Relaxed structures: ScGaAlN3

The amount of S in strained ScGaAlN3 was varied, by putting it in place of one N atom (next to 1 Al, 1 Ga and 4 Sc) in cells of 30 and 12 atoms. In each cell the atoms and the lattice normal to the strained plane relaxed.

ScGaAlN3 (I4mm), under -2% of biaxial strain in the (001) plane, relaxed in PBEsol (VASP):
{"group": "I4mm", "cell": {"a": 2.987, "c": 12.85}, "sites": [["Al", "2a", 0, 0, 0.6684], ["Ga", "2a", 0, 0, 0.328], ["N", "2a", 0, 0, 0.1712], ["N", "2a", 0, 0, 0.507], ["N", "2a", 0, 0, 0.8261], ["Sc", "2a", 0, 0, 0.9993]]}

S substituting for N (next to 1 Al, 1 Ga and 4 Sc) in ScGaAlN3 (I4mm), under -2% of biaxial strain in the (001) plane, 6.67% S, relaxed in PBEsol (VASP):
{"group": "I4", "cell": {"a": 6.679, "c": 13.568}, "sites": [["Al", "2a", 0, 0, 0.8824], ["Al", "8c", 0.1053, 0.6965, 0.3658], ["Ga", "2a", 0, 0, 0.5154], ["Ga", "8c", 0.1031, 0.6982, 0.0189], ["N", "2a", 0, 0, 0.031], ["N", "2a", 0, 0, 0.3707], ["N", "8c", 0.0994, 0.7007, 0.8724], ["N", "8c", 0.1012, 0.6988, 0.5278], ["N", "8c", 0.105, 0.7015, 0.2187], ["S", "2a", 0, 0, 0.7117], ["Sc", "2a", 0, 0, 0.2059], ["Sc", "8c", 0.1102, 0.6783, 0.6922]]}

S substituting for N (next to 1 Al, 1 Ga and 4 Sc) in ScGaAlN3 (I4mm), under -2% of biaxial strain in the (001) plane, 16.7% S, relaxed in PBEsol (VASP):
12
Lattice="2.9872 -2.9872 0 -2.9872 -2.9872 0 1.4936 1.4936 -7.6155" pbc="T T T"
N 0 -2.987 -7.418
S 0 0 -6.957
Al 0 -2.987 -5.377
N -1.494 -1.494 -4.817
N 1.494 -1.494 -4.826
Al 0 0 -4.693
Ga 1.494 -1.494 -2.858
Ga -1.494 -1.494 -2.847
N 0 0 -2.635
N 0 -2.987 -2.44
Sc 0 0 -0.47
Sc 0 -2.987 -0.356
